Monoclinic Rb4NCl from first principles

The starting structure is that of Rb2O (R-3m), with O replaced by equal parts of N and Cl in one ordered arrangement.

VASP relaxed the cell in PBEsol, with PBE PAW potentials (N, Cl, Rb_sv), a 520 eV cutoff, Gaussian smearing of 0.02 eV. A copy was also relaxed with the machine-learned potential PET-OMat-S.

Computing times, on virtual CPUs of a shared server
Method | k-points | One run
PBEsol (VASP) | 6×6×3 | 3.8 min on 2 CPUs
PET-OMat-S | n/a | under 1 s on 1 CPU
One run is the wall time to compute the 6-atom cell from scratch, at fixed geometry with those k-points, plus any analysis of its bands, orbitals and charges, which differs between methods.

data_Rb4NCl
_symmetry_space_group_name_H-M 'C2/m'
_symmetry_Int_Tables_number 12
_cell_length_a 14.986
_cell_length_b 4.518
_cell_length_c 8.217
_cell_angle_alpha 90
_cell_angle_beta 100.01
_cell_angle_gamma 90
loop_
_atom_site_label
_atom_site_fract_x
_atom_site_fract_y
_atom_site_fract_z
N1 0 0 0
Cl1 0 0.5 0.5
Rb1 0.4026 0 0.107
Rb2 0.0992 0 0.3168

Method | Formation energy (eV/atom) | Volume per atom (Å³)
PBEsol | −0.321 | 45.65
PET-OMat-S | −0.353 | 53.27

It has no band gap in PBEsol. Local-orbital LDA in the program CP2K disagrees on the volume per atom, giving 39.66 Å³. mBJ in the program VASP has no result, as it failed a test of convergence.

At 0 K, PET-OMat-S finds almost no stiffness against one strain.